Relaxed structures: MgSnBi2

One point defect at a time was put into MgSnBi2: Mg-on-Sn antisite; Bi vacancy (next to 3 Mg and 1 Sn); Cu interstitial. The perfect cell has 28 atoms. Its lattice was held, and the atoms relaxed.

A neutral Mg-on-Sn antisite in MgSnBi2 (R3m), 28-atom cell, relaxed in PBE (VASP):
{"group": "R3", "cell": {"a": 12.812, "c": 22.647}, "sites": [["Bi", "3a", 0, 0, 0.0645], ["Bi", "3a", 0, 0, 0.5996], ["Bi", "9b", 0.0422, 0.8195, 0.2479], ["Bi", "9b", 0.0449, 0.8054, 0.7278], ["Bi", "9b", 0.1489, 0.4261, 0.5772], ["Bi", "9b", 0.1498, 0.4367, 0.0738], ["Mg", "3a", 0, 0, 0.4702], ["Mg", "3a", 0, 0, 0.9315], ["Mg", "9b", 0.0355, 0.8003, 0.5907], ["Mg", "9b", 0.1317, 0.4174, 0.9434], ["Sn", "9b", 0.049, 0.8118, 0.1189], ["Sn", "9b", 0.1413, 0.4304, 0.4485]]}

A neutral Bi vacancy (next to 3 Mg and 1 Sn) in MgSnBi2 (R3m), 28-atom cell, relaxed in PBE (VASP):
{"group": "R3", "cell": {"a": 12.812, "c": 22.647}, "sites": [["Bi", "3a", 0, 0, 0.4923], ["Bi", "9b", 0.046, 0.8126, 0.1598], ["Bi", "9b", 0.0628, 0.8125, 0.6751], ["Bi", "9b", 0.1431, 0.4181, 0.0126], ["Bi", "9b", 0.1549, 0.4475, 0.499], ["Mg", "3a", 0, 0, 0.3587], ["Mg", "9b", 0.0392, 0.8315, 0.0235], ["Mg", "9b", 0.1515, 0.4237, 0.3616], ["Sn", "3a", 0, 0, 0.9094], ["Sn", "9b", 0.0529, 0.8105, 0.5451], ["Sn", "9b", 0.1403, 0.4265, 0.8825]]}

A neutral Cu interstitial in MgSnBi2 (R3m), 28-atom cell, relaxed in PBE (VASP):
{"group": "R3", "cell": {"a": 12.812, "c": 22.647}, "sites": [["Bi", "3a", 0, 0, 0.0652], ["Bi", "3a", 0, 0, 0.5837], ["Bi", "9b", 0.0388, 0.8079, 0.2512], ["Bi", "9b", 0.0475, 0.8102, 0.7366], ["Bi", "9b", 0.1429, 0.4287, 0.0684], ["Bi", "9b", 0.148, 0.426, 0.5856], ["Cu", "3a", 0, 0, 0.2548], ["Mg", "3a", 0, 0, 0.931], ["Mg", "9b", 0.0427, 0.8088, 0.6048], ["Mg", "9b", 0.1308, 0.4235, 0.9359], ["Sn", "3a", 0, 0, 0.4549], ["Sn", "9b", 0.0471, 0.8113, 0.1209], ["Sn", "9b", 0.1423, 0.4271, 0.4566]]}
